Relaxed structures: W3Ag

A uniaxial stress strained W3Ag along [010]. Positive strain is tensile. Indices refer to the conventional cell of the ordered crystal (P2/m). On the cubic axes of the simpler crystal in which Ag and W aren't told apart, [010] is of the type <110>. The atoms and the rest of the lattice relaxed, so that the only stress is the imposed one.

W3Ag (P2/m), -1% uniaxial strain along [010], relaxed in PBE (VASP):
{"group": "P2/m", "cell": {"a": 2.705, "b": 4.506, "c": 5.511, "beta": 101.75}, "sites": [["Ag", "1g", 0.5, 0, 0.5], ["W", "1a", 0, 0, 0], ["W", "2n", 0.2447, 0.5, 0.7614]]}

W3Ag (P2/m), -2% uniaxial strain along [010], relaxed in PBE (VASP):
{"group": "P2/m", "cell": {"a": 2.709, "b": 4.461, "c": 5.577, "beta": 102.83}, "sites": [["Ag", "1g", 0.5, 0, 0.5], ["W", "1a", 0, 0, 0], ["W", "2n", 0.2402, 0.5, 0.7624]]}

W3Ag (P2/m), -3% uniaxial strain along [010], relaxed in PBE (VASP):
{"group": "P2/m", "cell": {"a": 2.714, "b": 4.415, "c": 5.645, "beta": 103.91}, "sites": [["Ag", "1g", 0.5, 0, 0.5], ["W", "1a", 0, 0, 0], ["W", "2n", 0.2352, 0.5, 0.7632]]}

W3Ag (P2/m), -3% uniaxial strain along [010], other dimensions held, relaxed in PBE (VASP):
{"group": "P2/m", "cell": {"a": 2.701, "b": 4.415, "c": 5.447, "beta": 100.69}, "sites": [["Ag", "1g", 0.5, 0, 0.5], ["W", "1a", 0, 0, 0], ["W", "2n", 0.2419, 0.5, 0.7586]]}
